Computed properties of Zn3HgSeTe3 (R3m)

Zn3HgSeTe3 was derived from Cd3HgSeTe3 (R3m; itself made from Cd4SeTe3 by substitution) by replacing Cd by Zn.

How was it computed?
PBEsol: plane-wave DFT (Quantum ESPRESSO), gave the structure
PBEsol0: hybrid DFT (VASP), at the PBEsol geometry
PET-OMat-S: machine-learned potential, relaxed for itself
revTPSS: meta-GGA DFT (VASP), at the PBEsol geometry

Computing times, on virtual CPUs of a shared server
Method | k-points | One run
PBEsol (Quantum ESPRESSO) | 6×6×6 | 1.9 min on 6 CPUs
revTPSS (VASP) | 6×6×6 | not given
PBEsol0 (VASP) | 3×3×3 | not given
PET-OMat-S | n/a | under 1 s on 1 CPU
One run is the wall time to compute the 8-atom cell from scratch, at fixed geometry with those k-points, plus any analysis of its bands, orbitals and charges, which differs between methods.

Spin-orbit coupling is left out of the properties listed below, though the crystal holds Hg and Te.

Where are the atoms?
The crystal is trigonal (R3m). Its primitive cell in POSCAR format:
Zn3HgSeTe3
1.0
-4.2934 0 0
2.1467 -3.7182 0
2.1467 1.2394 14.1095
Se Zn Te Hg
1 3 3 1
Direct
0.8656 0.9328 0.7984
0.502 0.251 0.753
0.0025 0.5013 0.5038
0.504 0.752 0.256
0.3773 0.1886 0.5659
0.8785 0.4393 0.3178
0.3805 0.6902 0.0707
0.9896 0.9948 0.9844

Hg has 1 Se at 2.62 and 3 Te at 2.76 Å.

What does the calculation predict?
Property | Method and value
Band gap (eV) | PBEsol gives 0.00, PBEsol0 gives 1.32, revTPSS gives 0.14
Formation energy (eV/atom) | PBEsol gives −0.330, PET-OMat-S gives −0.399
Volume per atom (Å³) | PBEsol gives 28.15, PET-OMat-S gives 29.85
Bulk modulus (GPa) | PET-OMat-S gives 41

It has no band gap in PBEsol.

What is known of its stability?
At 0 K, PET-OMat-S finds no imaginary vibration in a supercell of 32 atoms.